Relaxed structures: ZrTiSi2

In ZrTiSi2, one Si atom in 16 (next to 2 Si, 3 Ti and 4 Zr) was replaced by Al, Ga or Ge. All runs used one cell of 32 atoms, in which the atoms and the lattice relaxed.

Al substituting for Si (next to 2 Si, 3 Ti and 4 Zr) in ZrTiSi2 (Pmn21), 1 in 16, relaxed in r2SCAN:
32
Lattice="0 6.7728 5.1952 0 -6.7635 5.183 7.4475 0.0047 5.1891" pbc="T T T"
Zr 0 0.488 1.895
Si 0 -2.068 3.326
Si 0 -5.249 4.447
Al 0 1.533 4.432
Zr 1.885 -0.531 4.542
Zr 5.593 -0.51 4.533
Si 3.727 1.51 4.465
Ti 0 -2.877 5.842
Ti 3.714 -2.874 5.846
Si 1.86 -4.677 5.902
Si 1.866 2.094 5.917
Si 5.587 2.091 5.908
Ti 0 3.914 5.882
Ti 3.734 3.894 5.852
Si 1.856 -1.498 7.065
Si 5.578 -1.503 7.056
Zr 0 0.516 7.148
Zr 3.728 0.521 7.134
Si 1.87 5.265 7.062
Ti 1.915 -3.862 8.408
Ti 5.587 -3.872 8.441
Ti 1.86 2.896 8.447
Ti 5.532 2.906 8.414
Si 0 -2.128 8.532
Si 3.726 -2.077 8.514
Si 3.721 4.691 8.52
Zr 1.854 -0.506 9.722
Zr 5.563 -0.526 9.732
Si 3.721 1.514 9.654
Si 5.581 2.099 11.106
Si 5.591 -1.494 12.254
Zr 3.72 0.525 12.323

Al substituting for Si (next to 2 Si, 3 Ti and 4 Zr) in ZrTiSi2 (Pmn21), 1 in 16, relaxed in PBEsol:
32
Lattice="0 6.7196 5.1617 0 -6.7103 5.1495 7.4112 0.0047 5.1556" pbc="T T T"
Zr 0 0.479 1.876
Si 0 -2.052 3.315
Si 0 -5.208 4.411
Al 0 1.518 4.394
Si 3.709 1.497 4.43
Zr 1.877 -0.524 4.51
Zr 5.566 -0.503 4.499
Ti 0 -2.854 5.807
Ti 3.696 -2.852 5.811
Ti 0 3.883 5.846
Ti 3.715 3.863 5.817
Si 1.851 -4.64 5.874
Si 1.856 2.078 5.888
Si 5.56 2.075 5.88
Si 1.847 -1.485 7.012
Si 5.55 -1.489 7.003
Si 1.861 5.226 7.009
Zr 0 0.509 7.098
Zr 3.709 0.513 7.083
Ti 1.907 -3.831 8.356
Ti 5.559 -3.841 8.388
Ti 1.852 2.874 8.394
Ti 5.504 2.884 8.362
Si 0 -2.111 8.486
Si 3.708 -2.06 8.468
Si 3.703 4.655 8.474
Si 3.703 1.501 9.585
Zr 1.845 -0.498 9.655
Zr 5.534 -0.519 9.665
Si 5.555 2.082 11.043
Si 5.564 -1.481 12.167
Zr 3.702 0.518 12.239

Ga substituting for Si (next to 2 Si, 3 Ti and 4 Zr) in ZrTiSi2 (Pmn21), 1 in 16, relaxed in r2SCAN:
32
Lattice="0 6.7734 5.1894 0 -6.7671 5.1812 7.4352 0.0031 5.1853" pbc="T T T"
Zr 0 0.494 1.903
Si 0 -2.076 3.323
Ga 0 1.509 4.424
Si 0 -5.255 4.451
Zr 1.878 -0.533 4.539
Zr 5.58 -0.512 4.531
Si 3.717 1.511 4.461
Ti 0 -2.877 5.839
Ti 3.713 -2.878 5.841
Ti 3.722 3.892 5.845
Si 1.858 -4.677 5.906
Si 1.86 2.094 5.915
Si 5.577 2.093 5.91
Ti 0 3.912 5.866
Si 1.858 -1.5 7.056
Si 5.573 -1.504 7.051
Zr 0 0.512 7.145
Zr 3.722 0.52 7.128
Si 1.862 5.266 7.055
Ti 1.894 -3.866 8.409
Ti 5.579 -3.878 8.433
Ti 1.856 2.893 8.437
Ti 5.541 2.904 8.413
Si 0 -2.109 8.514
Si 3.72 -2.083 8.506
Si 3.715 4.687 8.51
Si 3.718 1.514 9.647
Zr 1.855 -0.509 9.716
Zr 5.557 -0.53 9.724
Si 5.575 2.097 11.101
Si 5.578 -1.497 12.241
Zr 3.714 0.523 12.313

Ga substituting for Si (next to 2 Si, 3 Ti and 4 Zr) in ZrTiSi2 (Pmn21), 1 in 16, relaxed in PBEsol:
32
Lattice="0 6.7193 5.1559 0 -6.7127 5.1472 7.3992 0.0033 5.1515" pbc="T T T"
Zr 0 0.486 1.888
Si 0 -2.06 3.312
Si 0 -5.213 4.415
Ga 0 1.497 4.389
Si 3.699 1.498 4.425
Zr 1.869 -0.524 4.505
Zr 5.553 -0.503 4.497
Ti 0 -2.854 5.804
Ti 3.696 -2.855 5.805
Ti 0 3.88 5.83
Ti 3.703 3.861 5.81
Si 1.849 -4.639 5.876
Si 1.85 2.077 5.885
Si 5.55 2.077 5.881
Si 1.849 -1.487 7.002
Si 5.546 -1.49 6.997
Si 1.854 5.226 7.002
Zr 0 0.505 7.093
Zr 3.703 0.512 7.077
Ti 1.884 -3.836 8.358
Ti 5.551 -3.846 8.38
Ti 1.848 2.87 8.384
Ti 5.515 2.88 8.362
Si 0 -2.092 8.468
Si 3.702 -2.067 8.46
Si 3.697 4.649 8.464
Zr 1.846 -0.5 9.649
Si 3.7 1.501 9.577
Zr 5.53 -0.52 9.656
Si 5.549 2.081 11.037
Si 5.551 -1.483 12.154
Zr 3.696 0.515 12.229

Ge substituting for Si (next to 2 Si, 3 Ti and 4 Zr) in ZrTiSi2 (Pmn21), 1 in 16, relaxed in r2SCAN:
32
Lattice="0 6.764 5.1817 0 -6.7621 5.1792 7.4391 0.0009 5.1805" pbc="T T T"
Zr 0 0.494 1.907
Si 0 -2.088 3.316
Ge 0 1.489 4.418
Si 0 -5.256 4.45
Zr 1.875 -0.532 4.531
Zr 5.58 -0.514 4.526
Si 3.719 1.505 4.456
Ti 0 -2.877 5.834
Ti 3.713 -2.875 5.833
Ti 0 3.892 5.84
Ti 3.726 3.888 5.834
Si 1.858 -4.671 5.908
Si 1.879 2.103 5.931
Si 5.581 2.092 5.909
Si 1.86 -1.499 7.045
Si 5.578 -1.508 7.043
Si 1.861 5.256 7.045
Zr 0 0.513 7.126
Zr 3.725 0.513 7.12
Ti 1.88 -3.868 8.413
Ti 5.58 -3.878 8.431
Ti 1.859 2.885 8.433
Ti 5.559 2.895 8.415
Si 0 -2.089 8.493
Si 3.72 -2.088 8.494
Si 3.719 4.676 8.495
Si 3.72 1.506 9.637
Zr 1.859 -0.513 9.707
Zr 5.564 -0.531 9.711
Si 5.56 2.104 11.111
Si 5.579 -1.498 12.226
Zr 3.714 0.514 12.301

Ge substituting for Si (next to 2 Si, 3 Ti and 4 Zr) in ZrTiSi2 (Pmn21), 1 in 16, relaxed in PBEsol:
32
Lattice="0 6.7059 5.1482 0 -6.704 5.1457 7.4074 0.001 5.1469" pbc="T T T"
Zr 0 0.487 1.892
Si 0 -2.071 3.304
Si 0 -5.212 4.414
Ge 0 1.476 4.384
Si 3.703 1.491 4.42
Zr 1.867 -0.522 4.497
Zr 5.556 -0.506 4.493
Ti 0 -2.852 5.799
Ti 3.698 -2.849 5.797
Ti 0 3.858 5.804
Ti 3.71 3.856 5.799
Si 1.85 -4.631 5.879
Si 1.87 2.085 5.901
Si 5.557 2.074 5.88
Si 1.852 -1.485 6.992
Si 5.554 -1.494 6.99
Si 1.853 5.211 6.991
Zr 0 0.507 7.074
Zr 3.709 0.506 7.07
Ti 1.871 -3.837 8.363
Ti 5.555 -3.846 8.379
Si 0 -2.072 8.448
Si 3.704 -2.07 8.448
Ti 1.852 2.859 8.381
Ti 5.536 2.868 8.364
Si 3.703 4.635 8.449
Zr 1.851 -0.505 9.64
Zr 5.541 -0.521 9.644
Si 3.704 1.492 9.567
Si 5.537 2.086 11.048
Si 5.556 -1.484 12.139
Zr 3.699 0.507 12.217
